Computed properties of SnSi7Ge3C5 (Cm)

SnSi7Ge3C5 was modelled from SnSi7Ge8 (F-43m; itself made from SiGe by substitution) by replacing 62.5% of the Ge by C in an ordered pattern.

Structure relaxed by LDA in a DFT program. Relaxed separately: the machine-learned potential MACE-MPA-0 and r2SCAN.

Computing times, on virtual CPUs of a shared Intel Xeon (Granite Rapids) server
Method | k-points | One run
LDA | 5×5×5 | 2.6 min on 1 CPU
r2SCAN | 5×5×5 | 59 s on 2 CPUs
MACE-MPA-0 | n/a | under 1 s on 1 CPU
One run is the wall time to compute the 16-atom cell from scratch, at fixed geometry with those k-points, plus any analysis of its bands, orbitals and charges, which differs between methods.

The density of states is a broadened average over interpolated bands, and can be 20% or more from the value at the Fermi level itself. The formation energy's elemental references include diamond-cubic C.

data_SnSi7Ge3C5
_symmetry_space_group_name_H-M 'Cm'
_symmetry_Int_Tables_number 8
_cell_length_a 11.886
_cell_length_b 6.914
_cell_length_c 6.519
_cell_angle_alpha 90
_cell_angle_beta 123.18
_cell_angle_gamma 90
loop_
_atom_site_label
_atom_site_fract_x
_atom_site_fract_y
_atom_site_fract_z
Si1 0.2621 0 0.2879
Si2 0.4738 0.255 0.7187
Si3 0.4879 0.2817 0.2419
Si4 0.2652 0 0.7355
Si5 0.8031 0 0.8111
C1 0.375 0.2354 0.3749
Ge1 0.1263 0 0.8731
C2 0.1254 0 0.3759
C3 0.381 0.2453 0.8801
Ge2 0.6093 0 0.8146
Ge3 0.6085 0 0.4059
Sn1 0.7647 0 0.265

At 0 K, LDA finds no imaginary vibration at the zone centre. In LDA it is unstable against its elements.

Method | Formation energy (eV/atom) | Volume per atom (Å³) | Bulk modulus (GPa) | Density of states within 0.4 eV of E_F (states/eV per atom)
LDA | 0.380 | 14.01 | 132 | 0.14
MACE-MPA-0 | 0.319 | 14.81 | 116 | n/a
r2SCAN | n/a | 14.53 | 127 | 0.11

It has no band gap in LDA. The tight-binding model GFN1-xTB has no result, as it failed a test of convergence.